Relaxed structures: YBaCuFeO5

A uniaxial stress strained YBaCuFeO5 along [001]. Positive strain is tensile. The atoms and the rest of the lattice relaxed, so that the only stress is the imposed one.

YBaCuFeO5 (P4mm), spin-polarized, relaxed in LDA (VASP):
{"group": "P4mm", "cell": {"a": 3.818, "c": 7.361}, "sites": [["Ba", "1b", 0.5, 0.5, 0.9792], ["Cu", "1a", 0, 0, 0.2482], ["Fe", "1a", 0, 0, 0.6978], ["O", "1a", 0, 0, 0.947], ["O", "2c", 0, 0.5, 0.2751], ["O", "2c", 0, 0.5, 0.6535], ["Y", "1b", 0.5, 0.5, 0.4584]]}

YBaCuFeO5 (P4mm), -1.5% uniaxial strain along [001], spin-polarized, relaxed in LDA (VASP):
{"group": "P4mm", "cell": {"a": 3.827, "c": 7.251}, "sites": [["Ba", "1b", 0.5, 0.5, 0.9769], ["Cu", "1a", 0, 0, 0.2475], ["Fe", "1a", 0, 0, 0.697], ["O", "1a", 0, 0, 0.9492], ["O", "2c", 0, 0.5, 0.2741], ["O", "2c", 0, 0.5, 0.6556], ["Y", "1b", 0.5, 0.5, 0.4581]]}

YBaCuFeO5 (P4mm), +1.5% uniaxial strain along [001], spin-polarized, relaxed in LDA (VASP):
{"group": "P4mm", "cell": {"a": 3.81, "c": 7.472}, "sites": [["Ba", "1b", 0.5, 0.5, 0.9822], ["Cu", "1a", 0, 0, 0.2498], ["Fe", "1a", 0, 0, 0.6984], ["O", "1a", 0, 0, 0.9444], ["O", "2c", 0, 0.5, 0.276], ["O", "2c", 0, 0.5, 0.651], ["Y", "1b", 0.5, 0.5, 0.459]]}

YBaCuFeO5 (P4mm), +3% uniaxial strain along [001], spin-polarized, relaxed in LDA (VASP):
{"group": "P4mm", "cell": {"a": 3.802, "c": 7.582}, "sites": [["Ba", "1b", 0.5, 0.5, 0.986], ["Cu", "1a", 0, 0, 0.2521], ["Fe", "1a", 0, 0, 0.6988], ["O", "1a", 0, 0, 0.9414], ["O", "2c", 0, 0.5, 0.2769], ["O", "2c", 0, 0.5, 0.6481], ["Y", "1b", 0.5, 0.5, 0.4598]]}

YBaCuFeO5 (P4mm), +3% uniaxial strain along [001], other dimensions held, spin-polarized, relaxed in LDA (VASP):
{"group": "P4mm", "cell": {"a": 3.818, "c": 7.582}, "sites": [["Ba", "1b", 0.5, 0.5, 0.9859], ["Cu", "1a", 0, 0, 0.2527], ["Fe", "1a", 0, 0, 0.6987], ["O", "1a", 0, 0, 0.9411], ["O", "2c", 0, 0.5, 0.277], ["O", "2c", 0, 0.5, 0.648], ["Y", "1b", 0.5, 0.5, 0.4596]]}
